Relaxed structures: GeTiO4

In GeTiO4, a fraction x of the Ge atoms was replaced by Sn. Every composition used one cell of 12 atoms with 2 of these sites, and the atoms and the lattice relaxed.

GeTiO4 (P312), unstable to distortion according to a learned potential, relaxed in LDA+U (SIESTA):
{"group": "P312", "cell": {"a": 5.311, "c": 9.545}, "sites": [["Ge", "2i", "2/3", "1/3", 0.1814], ["O", "1b", 0, 0, 0.5], ["O", "1e", "2/3", "1/3", 0], ["O", "6l", 0.3411, 0.0422, 0.7556], ["Ti", "2g", 0, 0, 0.3099]]}

SnGeTi2O8 (P3), unstable to distortion according to a learned potential, relaxed in PBEsol (VASP):
{"group": "P3", "cell": {"a": 5.74, "c": 9.674}, "sites": [["Ge", "1a", 0, 0, 0.0577], ["O", "1a", 0, 0, 0.2361], ["O", "1b", "1/3", "2/3", 0.7523], ["O", "3d", 0.0704, 0.7235, 0.5019], ["O", "3d", 0.1203, 0.3268, 0.9979], ["Sn", "1a", 0, 0, 0.4339], ["Ti", "1b", "1/3", "2/3", 0.5651], ["Ti", "1b", "1/3", "2/3", 0.9384]]}

SnGeTi2O8 (P3), unstable to distortion according to a learned potential, relaxed in LDA+U (SIESTA):
{"group": "P3", "cell": {"a": 5.404, "c": 9.854}, "sites": [["Ge", "1a", 0, 0, 0.059], ["O", "1a", 0, 0, 0.2348], ["O", "1b", "1/3", "2/3", 0.7532], ["O", "3d", 0.0243, 0.6765, 0.5014], ["O", "3d", 0.046, 0.3255, 0.9988], ["Sn", "1a", 0, 0, 0.4298], ["Ti", "1b", "1/3", "2/3", 0.5684], ["Ti", "1b", "1/3", "2/3", 0.937]]}

SnTiO4 (P312), unstable to distortion according to a learned potential, relaxed in r2SCAN (VASP):
{"group": "P312", "cell": {"a": 5.848, "c": 9.959}, "sites": [["O", "1b", 0, 0, 0.5], ["O", "1e", "2/3", "1/3", 0], ["O", "6l", 0.321, 0.0734, 0.7426], ["Sn", "2i", "2/3", "1/3", 0.1923], ["Ti", "2g", 0, 0, 0.3181]]}

SnTiO4 (P312), unstable to distortion according to a learned potential, relaxed in PBEsol (VASP):
{"group": "P312", "cell": {"a": 5.87, "c": 9.932}, "sites": [["O", "1b", 0, 0, 0.5], ["O", "1e", "2/3", "1/3", 0], ["O", "6l", 0.3206, 0.0766, 0.7419], ["Sn", "2i", "2/3", "1/3", 0.1929], ["Ti", "2g", 0, 0, 0.318]]}

SnTiO4 (P312), unstable to distortion according to a learned potential, relaxed in LDA+U (SIESTA) (doubtful: it relaxed to a cell whose proportions differ from the given one's by over 8%):
{"group": "P312", "cell": {"a": 5.492, "c": 10.147}, "sites": [["O", "1b", 0, 0, 0.5], ["O", "1e", "2/3", "1/3", 0], ["O", "6l", 0.3194, 0.0188, 0.7425], ["Sn", "2i", "2/3", "1/3", 0.1895], ["Ti", "2g", 0, 0, 0.3209]]}
